Orthorhombic MnVCo3Ni3 from first principles

This crystal was built from MnFeCo3Ni3 (Amm2; itself made from MnNi3 by substitution) by replacing Fe by V.

The geometry is from PBEsol (VASP, 500 eV cutoff) under symmetry constraints. Values from the machine-learned potential PET-OMat-S follow a separate relaxation.

Computing times, on virtual CPUs of a shared AMD EPYC server
Method | k-points | One run
PBEsol (VASP) | 10×7×7 | not given
r2SCAN (VASP) | 10×7×7 | not given
PET-OMat-S | n/a | under 1 s on 1 CPU
PBEsol+DMFT (w2dynamics) | 12×8×8 | 28 min on 16 CPUs
One run is the wall time to compute the 8-atom cell from scratch, at fixed geometry with those k-points, plus any analysis of its bands, orbitals and charges, which differs between methods. DMFT's k-points and times are for primitive cells, which can have fewer atoms, and one run covers its bands and all the iterations of its loop.

The formation energy's elemental references include antiferromagnetic fcc Mn. The density of states is a broadened average over interpolated bands, and can be 20% or more from the value at the Fermi level itself. The spins were started parallel, and another order may lie lower.

Property | Method and value
Formation energy (eV/atom) | PBEsol gives −0.115, PET-OMat-S gives −0.113
Spin moment per atom (μB) | PBEsol gives 0.71
Volume per atom (Å³) | PBEsol gives 10.61, PET-OMat-S gives 11.10
Bulk modulus (GPa) | PET-OMat-S gives 172
Density of states at E_F (states/eV per atom) | PBEsol gives 0.96

It has no band gap in PBEsol, and the states at the Fermi level are mainly Co d and Ni d. Dynamical mean-field theory (PBEsol+DMFT in w2dynamics; U = 7.3 eV and J = 0.88 eV on Co d; U = 6 eV and J = 0.76 eV on Mn d; U = 8.5 eV and J = 0.93 eV on Ni d; U = 4.9 eV and J = 0.64 eV on V d) describes the paramagnet at 600 K. Such results depend on U and J. The paramagnet is a metal whose carriers scatter off the localised d electrons of Mn, so no mass enhancement is given. It has unscreened d moments of up to 3.1 μB.

At 0 K, PET-OMat-S finds no imaginary vibration in a supercell of 64 atoms.

The crystal is orthorhombic (Amm2). Its primitive cell in POSCAR format:
MnVCo3Ni3
1.0
3.5348 0 0
0 3.4736 3.4563
0 -3.4736 3.4563
Mn V Co Ni
1 1 3 3
Direct
0 0.4977 0.4977
0 0.0073 0.0073
0 0.0018 0.4988
0.5 0.246 0.246
0 0.4988 0.0018
0.5 0.7509 0.7509
0.5 0.2492 0.7484
0.5 0.7484 0.2492